Relaxed structures: Ga3AlAs2Sb2

One point defect at a time was put into Ga3AlAs2Sb2: Ga-on-Al antisite; As vacancy; Al-on-As antisite. The perfect cell has 32 atoms. Its lattice was held, and the atoms relaxed.

Ga3AlAs2Sb2 (Cmm2), relaxed in r2SCAN+D3(BJ)-ATM:
{"group": "Cmm2", "cell": {"a": 8.321, "b": 8.321, "c": 5.893}, "sites": [["Al", "2a", 0, 0, 0.5223], ["As", "4e", 0, 0.2512, 0.7496], ["Ga", "2b", 0, 0.5, 0.5143], ["Ga", "4c", 0.25, 0.25, 0.9827], ["Sb", "4d", 0.2488, 0, 0.2495]]}

A neutral Ga-on-Al antisite in Ga3AlAs2Sb2 (Cmm2), 32-atom cell, relaxed in r2SCAN:
{"group": "Fmm2", "cell": {"a": 16.712, "b": 16.722, "c": 11.822}, "sites": [["Al", "4a", 0, 0, 0.739], ["Al", "8b", 0.25, 0.25, 0.2391], ["As", "8c", 0, 0.125, 0.1254], ["As", "8c", 0, 0.1256, 0.6252], ["As", "16e", 0.25, 0.1245, 0.625], ["Ga", "4a", 0, 0, 0.2411], ["Ga", "8c", 0, 0.2496, 0.2428], ["Ga", "8d", 0.25, 0, 0.7424], ["Ga", "16e", 0.1248, 0.1251, 0.5083], ["Ga", "16e", 0.1249, 0.1248, 0.0088], ["Sb", "8d", 0.1245, 0, 0.8752], ["Sb", "8d", 0.1246, 0, 0.375], ["Sb", "16e", 0.1255, 0.2499, 0.8753]]}

A neutral Ga-on-Al antisite in Ga3AlAs2Sb2 (Cmm2), 32-atom cell, relaxed in PBEsol:
{"group": "Fmm2", "cell": {"a": 16.652, "b": 16.674, "c": 11.803}, "sites": [["Al", "4a", 0, 0, 0.7385], ["Al", "8b", 0.25, 0.25, 0.2387], ["As", "8c", 0, 0.125, 0.1255], ["As", "8c", 0, 0.126, 0.6251], ["As", "16e", 0.25, 0.1242, 0.6249], ["Ga", "4a", 0, 0, 0.2409], ["Ga", "8c", 0, 0.2495, 0.2429], ["Ga", "8d", 0.25, 0, 0.7426], ["Ga", "16e", 0.1248, 0.125, 0.5084], ["Ga", "16e", 0.1249, 0.1248, 0.0089], ["Sb", "8d", 0.1244, 0, 0.8753], ["Sb", "8d", 0.1245, 0, 0.375], ["Sb", "16e", 0.1256, 0.2499, 0.8754]]}

A neutral Ga-on-Al antisite in Ga3AlAs2Sb2 (Cmm2), 32-atom cell, relaxed in r2SCAN+D3(BJ)-ATM:
{"group": "Fmm2", "cell": {"a": 16.642, "b": 16.643, "c": 11.785}, "sites": [["Al", "4a", 0, 0, 0.7389], ["Al", "8b", 0.25, 0.25, 0.239], ["As", "8c", 0, 0.125, 0.1254], ["As", "8c", 0, 0.1257, 0.6252], ["As", "16e", 0.2499, 0.1244, 0.625], ["Ga", "4a", 0, 0, 0.2411], ["Ga", "8c", 0, 0.2496, 0.2427], ["Ga", "8d", 0.25, 0, 0.7423], ["Ga", "16e", 0.1248, 0.125, 0.5084], ["Ga", "16e", 0.1249, 0.1248, 0.0089], ["Sb", "8d", 0.1245, 0, 0.8752], ["Sb", "8d", 0.1246, 0, 0.375], ["Sb", "16e", 0.1255, 0.2499, 0.8753]]}

A neutral As vacancy in Ga3AlAs2Sb2 (Cmm2), 32-atom cell, relaxed in r2SCAN:
31
Lattice="0 8.3559 5.9109 0 -8.3559 5.9109 8.3608 0 -5.9109" pbc="T T T"
Sb 8.309 2.019 -4.411
Ga 4.187 0.003 -2.884
Al 8.314 -0.092 -2.817
As 6.342 -4.178 -1.484
As 6.222 -0.062 -1.465
As 2.093 0.002 -1.474
Ga 6.064 2.251 -0.437
Ga 6.183 -2.137 -0.056
Sb 8.189 2.121 1.33
Sb 8.189 6.235 1.33
Sb 4.179 2.093 1.44
Sb 8.309 -2.019 1.5
Sb 4.184 -6.123 1.648
Sb 4.184 -2.233 1.648
Ga 0.506 4.178 2.804
Ga 0.052 -4.178 2.966
Ga 4.187 -0.003 3.027
Al 8.314 0.092 3.094
Al 4.264 4.178 3.058
Al 4.563 -4.178 3.64
As 2.126 -4.178 4.443
As 2.093 -0.002 4.436
As 6.222 0.062 4.446
As 2.222 4.178 4.509
Ga 6.064 -2.251 5.474
Ga 2.063 -6.259 5.82
Ga 2.063 -2.096 5.82
Ga 2.079 2.076 5.9
Ga 6.183 2.137 5.855
Ga 2.079 6.28 5.9
Sb 4.179 -2.093 7.351

A neutral As vacancy in Ga3AlAs2Sb2 (Cmm2), 32-atom cell, relaxed in PBEsol:
31
Lattice="0 8.3261 5.9017 0 -8.3261 5.9017 8.337 0 -5.9017" pbc="T T T"
Sb 8.277 2.004 -4.405
Ga 4.181 0.014 -2.886
Al 8.293 -0.1 -2.806
As 6.34 -4.163 -1.485
As 6.201 -0.059 -1.455
As 2.097 0.002 -1.472
Ga 6.041 2.27 -0.469
Ga 6.152 -2.132 -0.05
Sb 8.143 2.113 1.313
Sb 8.143 6.213 1.313
Sb 4.176 2.084 1.429
Sb 8.277 -2.004 1.497
Sb 4.163 -6.069 1.66
Sb 4.163 -2.257 1.66
Ga 0.492 4.163 2.807
Ga 0.065 -4.163 2.949
Ga 4.181 -0.014 3.015
Al 8.293 0.1 3.096
Al 4.255 4.163 3.055
Al 4.602 -4.163 3.687
As 2.137 -4.163 4.424
As 2.097 -0.002 4.43
As 6.201 0.059 4.447
As 2.216 4.163 4.512
Ga 6.041 -2.27 5.432
Ga 2.055 -6.232 5.811
Ga 2.055 -2.094 5.811
Ga 2.067 2.068 5.896
Ga 6.152 2.132 5.851
Ga 2.067 6.258 5.896
Sb 4.176 -2.084 7.331

A neutral As vacancy in Ga3AlAs2Sb2 (Cmm2), 32-atom cell, relaxed in r2SCAN+D3(BJ)-ATM:
31
Lattice="0 8.3209 5.8926 0 -8.3209 5.8926 8.3214 0 -5.8926" pbc="T T T"
Sb 8.265 2.009 -4.394
Ga 4.167 0.005 -2.876
Al 8.273 -0.097 -2.808
As 6.317 -4.16 -1.48
As 6.191 -0.061 -1.458
As 2.083 0.002 -1.47
Ga 6.035 2.254 -0.451
Ga 6.149 -2.127 -0.055
Sb 8.144 2.115 1.318
Sb 8.144 6.206 1.318
Sb 4.164 2.083 1.431
Sb 8.265 -2.009 1.498
Sb 4.163 -6.087 1.649
Sb 4.163 -2.234 1.649
Ga 0.491 4.16 2.804
Ga 0.058 -4.16 2.955
Ga 4.167 -0.005 3.016
Al 4.245 4.16 3.047
Al 8.273 0.097 3.085
Al 4.569 -4.16 3.652
As 2.124 -4.16 4.426
As 2.083 -0.002 4.423
As 6.191 0.061 4.434
As 2.211 4.16 4.497
Ga 6.035 -2.254 5.442
Ga 2.051 -6.232 5.803
Ga 2.051 -2.089 5.803
Ga 6.149 2.127 5.838
Ga 2.07 2.068 5.883
Ga 2.07 6.252 5.883
Sb 4.164 -2.083 7.324

A neutral Al-on-As antisite in Ga3AlAs2Sb2 (Cmm2), 32-atom cell, spin-polarized, relaxed in r2SCAN:
32
Lattice="0 8.3559 5.9109 0 -8.3559 5.9109 8.3608 0 -5.9109" pbc="T T T"
Ga 8.309 -4.178 -2.909
Ga 4.18 -0.019 -2.863
Al 8.359 -0.012 -2.831
As 6.284 -4.178 -1.479
As 6.262 -0.104 -1.479
As 2.098 -0.002 -1.481
Al 6.327 4.178 -1.473
Ga 6.244 2.001 -0.213
Ga 6.283 -2.145 -0.062
Sb 4.197 2.086 1.44
Sb 8.333 2.077 1.428
Sb 8.333 6.279 1.428
Sb 4.184 -6.248 1.514
Sb 4.184 -2.108 1.514
Sb 0.015 2.106 1.512
Ga 4.18 0.019 3.048
Al 4.239 4.178 3.045
Al 8.359 0.012 3.08
Ga 0.096 4.178 3.148
Al 4.044 -4.178 3.152
As 2.098 0.002 4.43
As 6.262 0.104 4.432
As 2.194 4.178 4.435
As 1.973 -4.178 4.45
Ga 6.244 -2.001 5.698
Ga 2.078 -6.278 5.814
Ga 2.078 -2.078 5.814
Ga 2.102 2.091 5.812
Ga 6.283 2.145 5.849
Ga 2.102 6.265 5.812
Sb 0.015 -2.106 7.423
Sb 4.197 -2.086 7.351

A neutral Al-on-As antisite in Ga3AlAs2Sb2 (Cmm2), 32-atom cell, spin-polarized, relaxed in PBEsol:
32
Lattice="0 8.3261 5.9017 0 -8.3261 5.9017 8.337 0 -5.9017" pbc="T T T"
Ga 8.282 -4.163 -2.913
Ga 4.167 -0.02 -2.861
Al 8.335 -0.014 -2.824
As 6.271 -4.163 -1.475
As 6.239 -0.113 -1.478
As 2.095 -0.003 -1.478
Al 6.316 4.163 -1.469
Ga 6.225 1.99 -0.219
Ga 6.264 -2.142 -0.056
Sb 4.186 2.079 1.432
Sb 8.304 2.068 1.419
Sb 8.304 6.258 1.419
Sb 4.171 -6.22 1.516
Sb 4.171 -2.106 1.516
Sb 0.016 2.1 1.513
Ga 4.167 0.02 3.04
Al 4.232 4.163 3.038
Al 8.335 0.014 3.078
Ga 0.102 4.163 3.145
Al 4.038 -4.163 3.164
As 1.956 -4.163 4.445
As 2.095 0.003 4.424
As 6.239 0.113 4.424
As 2.193 4.163 4.432
Ga 6.225 -1.99 5.682
Ga 2.07 -6.256 5.803
Ga 2.07 -2.07 5.803
Ga 2.098 2.083 5.804
Ga 6.264 2.142 5.846
Ga 2.098 6.243 5.804
Sb 4.186 -2.079 7.334
Sb 0.016 -2.1 7.415

A neutral Al-on-As antisite in Ga3AlAs2Sb2 (Cmm2), 32-atom cell, spin-polarized, relaxed in r2SCAN+D3(BJ)-ATM:
32
Lattice="0 8.3209 5.8926 0 -8.3209 5.8926 8.3214 0 -5.8926" pbc="T T T"
Ga 8.269 -4.16 -2.902
Ga 4.16 -0.019 -2.853
Al 8.32 -0.013 -2.822
As 6.256 -4.16 -1.474
As 6.231 -0.107 -1.475
As 2.088 -0.002 -1.476
Al 6.3 4.16 -1.467
Ga 6.213 1.992 -0.216
Ga 6.253 -2.137 -0.06
Sb 4.177 2.077 1.434
Sb 8.292 2.068 1.421
Sb 8.292 6.253 1.421
Sb 4.163 -6.221 1.512
Sb 4.163 -2.1 1.512
Sb 0.015 2.098 1.51
Ga 4.16 0.019 3.039
Al 4.222 4.16 3.034
Al 4.028 -4.16 3.148
Al 8.32 0.013 3.071
Ga 0.098 4.16 3.141
As 1.961 -4.16 4.437
As 2.088 0.002 4.417
As 6.231 0.107 4.418
As 2.187 4.16 4.423
Ga 6.213 -1.992 5.676
Ga 2.067 -6.252 5.794
Ga 2.067 -2.069 5.794
Ga 2.093 2.082 5.793
Ga 6.253 2.137 5.833
Ga 2.093 6.238 5.793
Sb 4.177 -2.077 7.327
Sb 0.015 -2.098 7.402
